Relaxed structures: Cs2TeCl6

One point defect at a time was put into Cs2TeCl6: Cl vacancy; Te-on-Cl antisite. The perfect cell has 36 atoms. Its lattice was held, and the atoms relaxed.

A neutral Cl vacancy in Cs2TeCl6 (Fm-3m), 36-atom cell, spin-polarized, relaxed in r2SCAN (VASP):
{"group": "P4mm", "cell": {"a": 10.545, "c": 10.545}, "sites": [["Cl", "1a", 0, 0, 0.2459], ["Cl", "1a", 0, 0, 0.761], ["Cl", "1b", 0.5, 0.5, 0.2488], ["Cl", "2c", 0, 0.5, 0.2603], ["Cl", "2c", 0, 0.5, 0.7445], ["Cl", "4e", 0, 0.2422, 0.0057], ["Cl", "4e", 0, 0.2579, 0.5007], ["Cl", "4f", 0.2427, 0.5, 0.5073], ["Cl", "4f", 0.2582, 0.5, 0.9843], ["Cs", "4d", 0.2423, 0.2423, 0.751], ["Cs", "4d", 0.2581, 0.2581, 0.248], ["Te", "1a", 0, 0, 0.0075], ["Te", "1b", 0.5, 0.5, 0.9774], ["Te", "2c", 0, 0.5, 0.5032]]}

A neutral Cl vacancy in Cs2TeCl6 (Fm-3m), 36-atom cell, spin-polarized, relaxed in PBEsol (VASP):
{"group": "P4mm", "cell": {"a": 10.427, "c": 10.427}, "sites": [["Cl", "1a", 0, 0, 0.2482], ["Cl", "1a", 0, 0, 0.7598], ["Cl", "1b", 0.5, 0.5, 0.2501], ["Cl", "2c", 0, 0.5, 0.2588], ["Cl", "2c", 0, 0.5, 0.7467], ["Cl", "4e", 0, 0.244, 0.0055], ["Cl", "4e", 0, 0.2561, 0.5011], ["Cl", "4f", 0.2445, 0.5, 0.5074], ["Cl", "4f", 0.2564, 0.5, 0.983], ["Cs", "4d", 0.2419, 0.2419, 0.7508], ["Cs", "4d", 0.2585, 0.2585, 0.248], ["Te", "1a", 0, 0, 0.0077], ["Te", "1b", 0.5, 0.5, 0.978], ["Te", "2c", 0, 0.5, 0.5035]]}

A neutral Te-on-Cl antisite in Cs2TeCl6 (Fm-3m), 36-atom cell, spin-polarized, relaxed in r2SCAN (VASP):
{"group": "P4mm", "cell": {"a": 10.545, "c": 10.545}, "sites": [["Cl", "1a", 0, 0, 0.2474], ["Cl", "1a", 0, 0, 0.7624], ["Cl", "1b", 0.5, 0.5, 0.2545], ["Cl", "2c", 0, 0.5, 0.2578], ["Cl", "2c", 0, 0.5, 0.7418], ["Cl", "4e", 0, 0.2421, 0.0082], ["Cl", "4e", 0, 0.2579, 0.499], ["Cl", "4f", 0.2414, 0.5, 0.5065], ["Cl", "4f", 0.2565, 0.5, 0.9887], ["Cs", "4d", 0.2386, 0.2386, 0.7533], ["Cs", "4d", 0.2584, 0.2584, 0.2491], ["Te", "1a", 0, 0, 0.0102], ["Te", "1b", 0.5, 0.5, 0.7187], ["Te", "1b", 0.5, 0.5, 0.9875], ["Te", "2c", 0, 0.5, 0.5004]]}

A neutral Te-on-Cl antisite in Cs2TeCl6 (Fm-3m), 36-atom cell, spin-polarized, relaxed in PBEsol (VASP):
{"group": "P4mm", "cell": {"a": 10.427, "c": 10.427}, "sites": [["Cl", "1a", 0, 0, 0.2502], ["Cl", "1a", 0, 0, 0.7618], ["Cl", "1b", 0.5, 0.5, 0.2487], ["Cl", "2c", 0, 0.5, 0.2563], ["Cl", "2c", 0, 0.5, 0.7439], ["Cl", "4e", 0, 0.2439, 0.0085], ["Cl", "4e", 0, 0.2563, 0.4997], ["Cl", "4f", 0.2438, 0.5, 0.5117], ["Cl", "4f", 0.2548, 0.5, 0.986], ["Cs", "4d", 0.2391, 0.2391, 0.7542], ["Cs", "4d", 0.2589, 0.2589, 0.2488], ["Te", "1a", 0, 0, 0.0105], ["Te", "1b", 0.5, 0.5, 0.709], ["Te", "1b", 0.5, 0.5, 0.982], ["Te", "2c", 0, 0.5, 0.5012]]}
